Crystal record: Ce3FeSn (Pm-3m)

This crystal was derived from La3FeSn (P4mm) by replacing La by Sc, then replacing Sc by Ce.

How was it computed?
The geometry is from PBEsol (VASP, 500 eV cutoff) under symmetry constraints. Single-point runs followed with MVS (VASP). Values from the machine-learned potential PET-OMat-S follow a separate relaxation.

Computing times, on virtual CPUs of a shared Intel Xeon server
Method | k-points | One run
PBEsol (VASP) | 8×8×8 | 2.6 min on 2 CPUs
MVS (VASP) | 8×8×8 | 4.7 min on 2 CPUs
PET-OMat-S | n/a | under 1 s on 1 CPU
One run is the wall time to compute the 5-atom cell from scratch, at fixed geometry with those k-points, plus any analysis of its bands, orbitals and charges, which differs between methods.

A machine-learned potential finds that this structure, once disturbed, distorts and gains at least 7 meV per atom. PBEsol: Without U the 4f levels lie too near the Fermi level. MVS: Without U the 4f levels lie too near the Fermi level. MVS is the meta-GGA “made very simple”, a forerunner of SCAN. Bulk Ce3FeSn was computed with parallel spins. At its relaxed geometry under PBEsol, one antiparallel start ends within 15 meV per magnetic atom, so the true order is left open.

Where are the atoms?
data_Ce3FeSn
_symmetry_space_group_name_H-M 'Pm-3m'
_symmetry_Int_Tables_number 221
_cell_length_a 4.988
_cell_length_b 4.988
_cell_length_c 4.988
_cell_angle_alpha 90
_cell_angle_beta 90
_cell_angle_gamma 90
loop_
_atom_site_label
_atom_site_fract_x
_atom_site_fract_y
_atom_site_fract_z
Fe1 0 0 0
Sn1 0.5 0.5 0.5
Ce1 0 0 0.5

What does the calculation predict?
Property | Method and value
Formation energy (eV/atom) | PBEsol gives −0.333, PET-OMat-S gives −0.360
Spin moment per atom (μB) | PBEsol gives 0.22, MVS gives 0.45
Volume per atom (Å³) | PBEsol gives 24.81, PET-OMat-S gives 26.13
Bulk modulus (GPa) | PET-OMat-S gives 61

It has no band gap in PBEsol, and the states at the Fermi level are mainly Ce f. PBEsol in the program GPAW has no result, as it didn't converge within the allowed steps.

What is known of its stability?
At 0 K, PET-OMat-S finds it unstable, with imaginary vibration in a supercell of 40 atoms (down to 89i cm⁻¹).